Trigonal HfNbCr2Al2C2 from first principles

HfNbCr2Al2C2 was modelled from NbCrAlC (P63mc; itself made from Nb2AlC by substitution) by making a 1 + 1 superlattice of Nb and Mo (0001) planes (on the ordered crystal's own axes), then replacing Mo by Hf.

How was it computed?
Structure relaxed by LDA in the program VASP. Relaxed separately: the machine-learned potential SevenNet-l3i5.

Computing times, on virtual CPUs of a shared server
Method | k-points | One run
LDA (VASP) | 14×14×3 | not given
rSCAN (GPAW) | 14×14×3 | 4 min on 4 CPUs
SevenNet-l3i5 | n/a | under 1 s on 1 CPU
One run is the wall time to compute the 8-atom cell from scratch, at fixed geometry with those k-points, plus any analysis of its bands, orbitals and charges, which differs between methods.

The density of states is a broadened average over interpolated bands, and can be 20% or more from the value at the Fermi level itself. The properties listed below are for a state with no moment on Cr. The formation energy's elemental references include diamond-cubic C.

Where are the atoms?
Trigonal, P3m1 (No. 156), with a = 2.989 Å, c = 13.156 Å
C 1a (0, 0, 0.0183), 1a (0, 0, 0.5105)
Al 1b (1/3, 2/3, 0.7328), 1c (2/3, 1/3, 0.2407)
Cr 1b (1/3, 2/3, 0.0905), 1c (2/3, 1/3, 0.5810)
Hf 1c (2/3, 1/3, 0.9145)
Nb 1b (1/3, 2/3, 0.4118)

What is known of its stability?
At 0 K, SevenNet-l3i5 finds no imaginary vibration in a supercell of 32 atoms.

What does the calculation predict?
Formation energy (eV/atom): LDA gives −0.377, SevenNet-l3i5 gives −0.330
Volume per atom (Å³): LDA gives 12.72, SevenNet-l3i5 gives 13.67
Bulk modulus (GPa): SevenNet-l3i5 gives 167
Density of states at E_F (states/eV per atom): LDA gives 0.50

It has no band gap in LDA, and the states at the Fermi level are mainly Cr d.